Cd2LaS3 (P-3m1)

This crystal was derived from Ca2LaS3 (P-3m1) by replacing Ca by Cd.

How was it computed?
Structure relaxed by r2SCAN in a DFT program. Relaxed separately: the hybrid HSE06, PBEsol and the machine-learned potential PET-OMat-S.

Computing times, on virtual CPUs of a shared AMD EPYC server
Method | k-points | One run
r2SCAN | 11×11×4 | 47 s on 1 CPU
PBEsol | 11×11×4 | 28 s on 1 CPU
r2SCAN+SOC | 11×11×4 | 53 s on 2 CPUs
HSE06 | 9×9×3 | 48 s on 4 CPUs
PET-OMat-S | n/a | under 1 s on 1 CPU
One run is the wall time to compute the 6-atom cell from scratch, at fixed geometry with those k-points, plus any analysis of its bands, orbitals and charges, which differs between methods.

A machine-learned potential finds that this structure, once disturbed, distorts and gains at least 72 meV per atom. The formation energy's elemental references include the S8 molecule. HSE06 tends to make a metal's bands too wide and its moments too large, so a GGA is often nearer to measurement. The density of states is a broadened average over interpolated bands, and can be 20% or more from the value at the Fermi level itself.

Where are the atoms?
The crystal is trigonal (P-3m1). Its primitive cell in POSCAR format:
Cd2LaS3
1.0
3.9458 0 0
-1.9729 3.4171 0
0 0 9.9876
S Cd La
3 2 1
Direct
0 0 0.5
0.3333 0.6667 0.8144
0.6667 0.3333 0.1856
0.3333 0.6667 0.3476
0.6667 0.3333 0.6524
0 0 0

What does the calculation predict?
Property | r2SCAN | HSE06 | PBEsol | PET-OMat-S
Formation energy (eV/atom) | −1.230 | −1.131 | −1.041 | −1.023
Volume per atom (Å³) | 22.44 | 22.34 | 21.61 | 24.58
Bulk modulus (GPa) | n/a | 56 | 66 | n/a
Density of states at E_F (states/eV per atom) | 0.40 | 0.34 | 0.39 | n/a
Shear modulus (GPa) | n/a | 25 | 27 | n/a
Debye temperature from elasticity (K) | n/a | 247 | 257 | n/a
Highest phonon at Γ (cm⁻¹) | 261 | 264 | 261 | 208

It has no band gap in r2SCAN, and the states at the Fermi level are mainly La d and Cd s. It has none in HSE06 either.

What is known of its stability?
At 0 K, r2SCAN finds no imaginary vibration at the zone centre, though PET-OMat-S finds almost no stiffness against one strain.